Monoclinic In5Al3AsPSb6 from first principles

This crystal was derived from In5Al3As2Sb6 (Pm; itself made from InSb by substitution) by replacing 50% of the As by P in an ordered pattern.

PBEsol: plane-wave DFT (our DFT code), gave the structure
PBE0: hybrid DFT (VASP), at the PBEsol geometry
PET-OMat-S: machine-learned potential, relaxed for itself
r2SCAN: meta-GGA DFT (VASP), at the PBEsol geometry

Computing times, on virtual CPUs of a shared Intel Xeon (Granite Rapids) server
Method | k-points | One run
PBEsol (our DFT code) | 3×6×2 | 2.3 min on 2 CPUs
r2SCAN (VASP) | 3×6×2 | not given
PBE0 (VASP) | 2×3×1 | not given
PET-OMat-S | n/a | under 1 s on 1 CPU
One run is the wall time to compute the 16-atom cell from scratch, at fixed geometry with those k-points, plus any analysis of its bands, orbitals and charges, which differs between methods.

The formation energy's elemental references include orthorhombic P.

The crystal is monoclinic (Pm). Its primitive cell in extended XYZ format, in Å:
16
Lattice="8.8525 0 -0.0041 0 4.4076 0 -0.0057 0 12.4264" pbc="T T T"
Al 2.437 2.204 9.48
Al 4.393 0 12.193
Al 6.479 2.204 3.094
P 4.339 2.204 10.984
As 4.506 2.204 4.587
In 8.801 0 0.047
In 2.336 2.204 3.103
In 0.055 0 6.301
In 4.439 0 6.055
In 6.438 2.204 9.471
Sb 8.772 2.204 4.56
Sb 2.349 0 7.936
Sb 0.075 2.204 10.794
Sb 2.345 0 1.428
Sb 6.436 0 1.543
Sb 6.576 0 7.804

Band gap (eV): PBEsol gives 0.00, PBE0 gives 1.38, r2SCAN gives 0.36
Formation energy (eV/atom): PBEsol gives −0.112, PET-OMat-S gives −0.147
Volume per atom (Å³): PBEsol gives 30.30, PET-OMat-S gives 31.68
Bulk modulus (GPa): PBEsol gives 49, PET-OMat-S gives 44

It has no band gap in PBEsol.

At 0 K, PBEsol finds no imaginary vibration at the zone centre.